Relaxed structures: Ta5NbW6

One point defect at a time was put into Ta5NbW6: Ta vacancy (site 1 of 3); W vacancy (next to 1 Nb and 7 Ta). The perfect cell has 24 atoms. Its lattice was held, and the atoms relaxed.

A neutral Ta vacancy (site 1 of 3) in Ta5NbW6 (Immm), 24-atom cell, relaxed in r2SCAN:
{"group": "C2/m", "cell": {"a": 7.908, "b": 13.663, "c": 7.908, "beta": 109.45}, "sites": [["Nb", "4i", 0.2492, 0, 0.7503], ["Ta", "2d", 0, 0.5, 0.5], ["Ta", "4g", 0, 0.3322, 0], ["Ta", "4h", 0, 0.167, 0.5], ["Ta", "8j", 0.2498, 0.3338, 0.7491], ["W", "4i", 0.1207, 0, 0.3679], ["W", "4i", 0.1332, 0.5, 0.8803], ["W", "8j", 0.1232, 0.1631, 0.8791], ["W", "8j", 0.1252, 0.3341, 0.3733]]}

A neutral Ta vacancy (site 1 of 3) in Ta5NbW6 (Immm), 24-atom cell, relaxed in PBEsol:
{"group": "C2/m", "cell": {"a": 7.865, "b": 13.581, "c": 7.865, "beta": 109.44}, "sites": [["Nb", "4i", 0.2492, 0, 0.7502], ["Ta", "2d", 0, 0.5, 0.5], ["Ta", "4g", 0, 0.3323, 0], ["Ta", "4h", 0, 0.1669, 0.5], ["Ta", "8j", 0.25, 0.1662, 0.2502], ["W", "4i", 0.1211, 0, 0.3686], ["W", "4i", 0.1321, 0.5, 0.8798], ["W", "8j", 0.1234, 0.1634, 0.8785], ["W", "8j", 0.1252, 0.3341, 0.3735]]}

A neutral W vacancy (next to 1 Nb and 7 Ta) in Ta5NbW6 (Immm), 24-atom cell, relaxed in r2SCAN:
23
Lattice="-2.2834 -3.228 -6.8317 2.2834 3.228 -6.8317 4.5667 -6.4559 0" pbc="T T T"
Ta 4.555 -6.418 -13.619
Ta 2.34 -3.259 -11.372
W 0.001 -1.647 -11.392
Ta 4.554 -6.415 -9.169
Ta 4.577 -3.267 -9.151
W 2.264 -4.844 -9.091
Ta -0.006 -3.219 -9.111
W 2.282 -1.611 -9.125
Nb 2.296 -6.497 -6.785
W 0.001 -4.845 -6.812
W 4.566 -4.845 -6.832
Ta 2.29 -3.236 -6.827
W 0.019 -1.608 -6.85
W 4.547 -1.611 -6.849
Nb 2.277 0.009 -6.827
W 2.282 -4.814 -4.556
Ta -0.057 -3.2 -4.557
Ta 4.622 -3.204 -4.558
W 2.282 -1.612 -4.557
Ta 4.511 -6.481 -4.54
W 4.568 -4.841 -2.275
Ta 2.29 -3.236 -2.29
W 0.02 -1.615 -2.257

A neutral W vacancy (next to 1 Nb and 7 Ta) in Ta5NbW6 (Immm), 24-atom cell, relaxed in PBEsol:
23
Lattice="-2.2713 -3.2101 -6.7906 2.2713 3.2101 -6.7906 4.5426 -6.4203 0" pbc="T T T"
Ta 4.532 -6.384 -13.541
Ta 2.326 -3.24 -11.306
W 0.001 -1.637 -11.324
Ta 4.531 -6.382 -9.109
Ta -0.005 -3.202 -9.056
Ta 4.553 -3.247 -9.093
W 2.27 -1.602 -9.069
W 2.255 -4.819 -9.035
W 0.001 -4.819 -6.772
W 4.542 -4.819 -6.791
Ta 2.277 -3.217 -6.786
W 0.016 -1.597 -6.809
W 4.526 -1.604 -6.808
Nb 2.266 0.008 -6.786
Nb 2.283 -6.457 -6.749
Ta 4.49 -6.443 -4.515
W 2.27 -4.789 -4.529
Ta -0.054 -3.183 -4.529
Ta 4.595 -3.189 -4.53
W 2.271 -1.602 -4.53
W 4.544 -4.814 -2.261
Ta 2.277 -3.218 -2.275
W 0.017 -1.604 -2.242
